Crystal record: MgGa2PbN4 (Pmm2)

MgGa2PbN4 was built from MgGa2SnN4 (Pmm2; itself made from GaAlN2 by substitution) by replacing Sn by Pb.

How was it computed?
VASP relaxed the cell in r2SCAN, with PBE PAW potentials (N, Mg, Ga_d, Pb_d), a 520 eV cutoff, Gaussian smearing of 0.02 eV. That geometry also served for the hybrid HSE06 (VASP).

Computing times, on virtual CPUs of a shared Intel Xeon server
Method | k-points | One run
r2SCAN (VASP) | 8×4×6 | 3.8 min on 1 CPU
mBJ (VASP) | 8×4×6 | 11 min on 1 CPU
TASK (VASP) | 8×4×6 | 5.3 min on 1 CPU
HSE06 (VASP) | 5×2×3 | 4.6 min on 4 CPUs
HSE12 (VASP) | 5×2×3 | 4.5 min on 4 CPUs
One run is the wall time to compute the 8-atom cell from scratch, at fixed geometry with those k-points, plus any analysis of its bands, orbitals and charges, which differs between methods.

Spin-orbit coupling is left out of the gap, though the crystal holds Pb. A mobility here is the drift mobility that phonons alone allow, with no impurities, defects or alloy disorder; a Hall mobility can be 0.6 to 2 times that. It is from the Boltzmann equation at the r2SCAN geometry, with bands fitted to a separate HSE06 run and spin–orbit coupling added. The phonons and couplings are PBEsol's, as the program for them takes no meta-GGA. The phonons are adjusted to match the speeds of sound and zone-centre vibrations of r2SCAN (VASP), and PBEsol's permittivity is lowered by a rule tuned to measured ones. In tests with r2SCAN the mobility was 0.7 to 1.2 times the highest measured one for the purest crystals (Si, Ge, GaAs and InP). Across 33 crystals this ratio was typically 1.3, as it was with PBEsol, and between 0.8 and 5 in four cases out of five. A change of under about 10% can be numerical.

Where are the atoms?
The crystal is orthorhombic (Pmm2). Its primitive cell in fractional coordinates:
a, b, c = 3.338, 6.66, 4.749 Å; α, β, γ = 90°, 90°, 90°
N 0 0 0.2083
N 0.5 0.7377 0.776
N 0 0.5 0.2386
N 0.5 0.2623 0.776
Mg 0.5 0.5 0.4893
Ga 0 0.7308 0.001
Ga 0 0.2692 0.001
Pb 0.5 0 0.5099

What does the calculation predict?
Property | r2SCAN | HSE06
Band gap (eV) | 0.31 | 1.06
Formation energy (eV/atom) | −0.290 | n/a
Volume per atom (Å³) | 13.20 | n/a
Electron mobility at 300 K (mean over directions), in cm²/(V s) | 1501 | n/a

In r2SCAN the valence edge is mainly N p; the conduction edge is mainly N p and N s. The hybrid HSE12 in the program VASP disagrees on the band gap, giving 1.40 eV. PBEsol in the program Quantum ESPRESSO disagrees on the band gap, giving 0.00 eV.

What is known of its stability?
At 0 K, r2SCAN finds no imaginary vibration at the zone centre.